Relaxed structures: Cd2SeTe

Hydrostatic pressure was applied to Cd2SeTe. The atoms and the lattice relaxed at each pressure.

Cd2SeTe (I-42d), relaxed in WC (GPAW):
{"group": "I-42d", "cell": {"a": 6.273, "c": 12.534}, "sites": [["Cd", "8d", 0.2291, 0.75, 0.625], ["Se", "4b", 0, 0, 0.5], ["Te", "4a", 0, 0, 0]]}

Cd2SeTe (I-42d), relaxed in MS1 (VASP):
{"group": "I-42d", "cell": {"a": 6.351, "c": 12.697}, "sites": [["Cd", "8d", 0.2307, 0.75, 0.625], ["Se", "4b", 0, 0, 0.5], ["Te", "4a", 0, 0, 0]]}

Cd2SeTe (I-42d), relaxed in r2SCAN+SOC (our DFT code):
{"group": "I-42d", "cell": {"a": 6.344, "c": 12.677}, "sites": [["Cd", "8d", 0.2281, 0.75, 0.625], ["Se", "4b", 0, 0, 0.5], ["Te", "4a", 0, 0, 0]]}

Cd2SeTe (I-42d), at 0.5 GPa, relaxed in HSE06 (our DFT code):
{"group": "I-42d", "cell": {"a": 6.331, "c": 12.642}, "sites": [["Cd", "8d", 0.2285, 0.75, 0.625], ["Se", "4b", 0, 0, 0.5], ["Te", "4a", 0, 0, 0]]}

Cd2SeTe (I-42d), at 0.5 GPa, relaxed in PBEsol (our DFT code):
{"group": "I-42d", "cell": {"a": 6.264, "c": 12.51}, "sites": [["Cd", "8d", 0.2284, 0.75, 0.625], ["Se", "4b", 0, 0, 0.5], ["Te", "4a", 0, 0, 0]]}

Cd2SeTe (I-42d), at 0.5 GPa, relaxed in r2SCAN (our DFT code):
{"group": "I-42d", "cell": {"a": 6.322, "c": 12.635}, "sites": [["Cd", "8d", 0.228, 0.75, 0.625], ["Se", "4b", 0, 0, 0.5], ["Te", "4a", 0, 0, 0]]}

Cd2SeTe (I-42d), at 0.5 GPa, relaxed in WC (GPAW):
{"group": "I-42d", "cell": {"a": 6.252, "c": 12.49}, "sites": [["Cd", "8d", 0.229, 0.75, 0.625], ["Se", "4b", 0, 0, 0.5], ["Te", "4a", 0, 0, 0]]}

Cd2SeTe (I-42d), at 0.5 GPa, relaxed in MS1 (VASP):
{"group": "I-42d", "cell": {"a": 6.326, "c": 12.654}, "sites": [["Cd", "8d", 0.2306, 0.75, 0.625], ["Se", "4b", 0, 0, 0.5], ["Te", "4a", 0, 0, 0]]}

Cd2SeTe (I-42d), at 0.5 GPa, relaxed in r2SCAN+SOC (our DFT code):
{"group": "I-42d", "cell": {"a": 6.321, "c": 12.632}, "sites": [["Cd", "8d", 0.228, 0.75, 0.625], ["Se", "4b", 0, 0, 0.5], ["Te", "4a", 0, 0, 0]]}

Cd2SeTe (I-42d), at 1 GPa, relaxed in HSE06 (our DFT code):
{"group": "I-42d", "cell": {"a": 6.309, "c": 12.598}, "sites": [["Cd", "8d", 0.2284, 0.75, 0.625], ["Se", "4b", 0, 0, 0.5], ["Te", "4a", 0, 0, 0]]}

Cd2SeTe (I-42d), at 1 GPa, relaxed in PBEsol (our DFT code):
{"group": "I-42d", "cell": {"a": 6.243, "c": 12.469}, "sites": [["Cd", "8d", 0.2283, 0.75, 0.625], ["Se", "4b", 0, 0, 0.5], ["Te", "4a", 0, 0, 0]]}

Cd2SeTe (I-42d), at 1 GPa, relaxed in r2SCAN (our DFT code):
{"group": "I-42d", "cell": {"a": 6.301, "c": 12.593}, "sites": [["Cd", "8d", 0.228, 0.75, 0.625], ["Se", "4b", 0, 0, 0.5], ["Te", "4a", 0, 0, 0]]}

Cd2SeTe (I-42d), at 1 GPa, relaxed in WC (GPAW):
{"group": "I-42d", "cell": {"a": 6.231, "c": 12.449}, "sites": [["Cd", "8d", 0.2289, 0.75, 0.625], ["Se", "4b", 0, 0, 0.5], ["Te", "4a", 0, 0, 0]]}

Cd2SeTe (I-42d), at 1 GPa, relaxed in MS1 (VASP):
{"group": "I-42d", "cell": {"a": 6.303, "c": 12.612}, "sites": [["Cd", "8d", 0.2306, 0.75, 0.625], ["Se", "4b", 0, 0, 0.5], ["Te", "4a", 0, 0, 0]]}

Cd2SeTe (I-42d), at 1 GPa, relaxed in r2SCAN+SOC (our DFT code):
{"group": "I-42d", "cell": {"a": 6.299, "c": 12.59}, "sites": [["Cd", "8d", 0.2279, 0.75, 0.625], ["Se", "4b", 0, 0, 0.5], ["Te", "4a", 0, 0, 0]]}

Cd2SeTe (I-42d), at 1.5 GPa, relaxed in HSE06 (our DFT code):
{"group": "I-42d", "cell": {"a": 6.288, "c": 12.557}, "sites": [["Cd", "8d", 0.2283, 0.75, 0.625], ["Se", "4b", 0, 0, 0.5], ["Te", "4a", 0, 0, 0]]}

Cd2SeTe (I-42d), at 1.5 GPa, relaxed in PBEsol (our DFT code):
{"group": "I-42d", "cell": {"a": 6.223, "c": 12.428}, "sites": [["Cd", "8d", 0.2282, 0.75, 0.625], ["Se", "4b", 0, 0, 0.5], ["Te", "4a", 0, 0, 0]]}

Cd2SeTe (I-42d), at 1.5 GPa, relaxed in r2SCAN (our DFT code):
{"group": "I-42d", "cell": {"a": 6.279, "c": 12.552}, "sites": [["Cd", "8d", 0.2279, 0.75, 0.625], ["Se", "4b", 0, 0, 0.5], ["Te", "4a", 0, 0, 0]]}

Cd2SeTe (I-42d), at 1.5 GPa, relaxed in WC (GPAW):
{"group": "I-42d", "cell": {"a": 6.212, "c": 12.411}, "sites": [["Cd", "8d", 0.2288, 0.75, 0.625], ["Se", "4b", 0, 0, 0.5], ["Te", "4a", 0, 0, 0]]}

Cd2SeTe (I-42d), at 1.5 GPa, relaxed in MS1 (VASP):
{"group": "I-42d", "cell": {"a": 6.28, "c": 12.572}, "sites": [["Cd", "8d", 0.2305, 0.75, 0.625], ["Se", "4b", 0, 0, 0.5], ["Te", "4a", 0, 0, 0]]}

Cd2SeTe (I-42d), at 1.5 GPa, relaxed in r2SCAN+SOC (our DFT code):
{"group": "I-42d", "cell": {"a": 6.279, "c": 12.55}, "sites": [["Cd", "8d", 0.2279, 0.75, 0.625], ["Se", "4b", 0, 0, 0.5], ["Te", "4a", 0, 0, 0]]}

Cd2SeTe (I-42d), at 2 GPa, relaxed in HSE06 (our DFT code):
{"group": "I-42d", "cell": {"a": 6.268, "c": 12.517}, "sites": [["Cd", "8d", 0.2282, 0.75, 0.625], ["Se", "4b", 0, 0, 0.5], ["Te", "4a", 0, 0, 0]]}

Cd2SeTe (I-42d), at 2 GPa, relaxed in PBEsol (our DFT code):
{"group": "I-42d", "cell": {"a": 6.204, "c": 12.391}, "sites": [["Cd", "8d", 0.2281, 0.75, 0.625], ["Se", "4b", 0, 0, 0.5], ["Te", "4a", 0, 0, 0]]}

Cd2SeTe (I-42d), at 2 GPa, relaxed in r2SCAN (our DFT code):
{"group": "I-42d", "cell": {"a": 6.26, "c": 12.514}, "sites": [["Cd", "8d", 0.2278, 0.75, 0.625], ["Se", "4b", 0, 0, 0.5], ["Te", "4a", 0, 0, 0]]}

Cd2SeTe (I-42d), at 2 GPa, relaxed in WC (GPAW):
{"group": "I-42d", "cell": {"a": 6.193, "c": 12.375}, "sites": [["Cd", "8d", 0.2288, 0.75, 0.625], ["Se", "4b", 0, 0, 0.5], ["Te", "4a", 0, 0, 0]]}

Cd2SeTe (I-42d), at 2 GPa, relaxed in MS1 (VASP):
{"group": "I-42d", "cell": {"a": 6.259, "c": 12.533}, "sites": [["Cd", "8d", 0.2304, 0.75, 0.625], ["Se", "4b", 0, 0, 0.5], ["Te", "4a", 0, 0, 0]]}

Cd2SeTe (I-42d), at 2 GPa, relaxed in r2SCAN+SOC (our DFT code):
{"group": "I-42d", "cell": {"a": 6.259, "c": 12.511}, "sites": [["Cd", "8d", 0.2278, 0.75, 0.625], ["Se", "4b", 0, 0, 0.5], ["Te", "4a", 0, 0, 0]]}

Cd2SeTe (I-42d), at 2 GPa, relaxed in LDA (SIESTA):
{"group": "I-42d", "cell": {"a": 6.176, "c": 12.344}, "sites": [["Cd", "8d", 0.229, 0.75, 0.625], ["Se", "4b", 0, 0, 0.5], ["Te", "4a", 0, 0, 0]]}
